Crystal record: Sn6TeSe3S4 (P1)

This crystal was derived from Sn3Te2S2 (C2/m) by replacing 75% of the Te by Se in an ordered pattern.

We optimised the atoms and lattice with plane-wave PBEsol in VASP. For comparison we relaxed it with the machine-learned potential PET-OMat-S.

Computing times, on virtual CPUs of a shared Intel Xeon server
Method | k-points | One run
PBEsol (VASP) | 4×5×5 | 2 min on 8 CPUs
r2SCAN (VASP) | 4×5×5 | 3.9 min on 8 CPUs
HSE06 (VASP) | 3×3×3 | 22 min on 16 CPUs
PET-OMat-S | n/a | under 1 s on 1 CPU
One run is the wall time to compute the 14-atom cell from scratch, at fixed geometry with those k-points, plus any analysis of its bands, orbitals and charges, which differs between methods.

The formation energy's elemental references include the S8 molecule. The density of states is a broadened average over interpolated bands, and can be 20% or more from the value at the Fermi level itself.

The crystal is triclinic, P1 (No. 1), with a = 7.782 Å, b = 7.798 Å, c = 7.852 Å, α = 60.3°, β = 79.9°, γ = 64.7°. Its sites are S (0.710, 0.495, 0.347), (0.711, 0.990, 0.850), (0.279, 0.014, 0.155), (0.289, 0.507, 0.648); Sn (0, 0.987, 0.002), (0.004, 0.501, 0.488), (0.483, 0.255, 0.994), (0.482, 0.757, 0.496), (0.519, 0.242, 0.503), (0.503, 0.756, 0.010); Se (0.231, 0.544, 0.158), (0.229, 0.041, 0.667), (0.775, 0.950, 0.333); Te (0.785, 0.462, 0.849).

Property | Method and value
Formation energy (eV/atom) | PBEsol gives −0.371, PET-OMat-S gives −0.351
Volume per atom (Å³) | PBEsol gives 26.68, PET-OMat-S gives 28.79
Bulk modulus (GPa) | PET-OMat-S gives 21
Density of states within 0.4 eV of E_F (states/eV per atom) | PBEsol gives 0.36

It has no band gap in PBEsol.

At 0 K, PET-OMat-S finds no imaginary vibration at the zone centre. Its PBEsol energy of mixing from Sn3Te2S2 and Sn3Se2S2 in the C2/m structure is +4 meV/atom.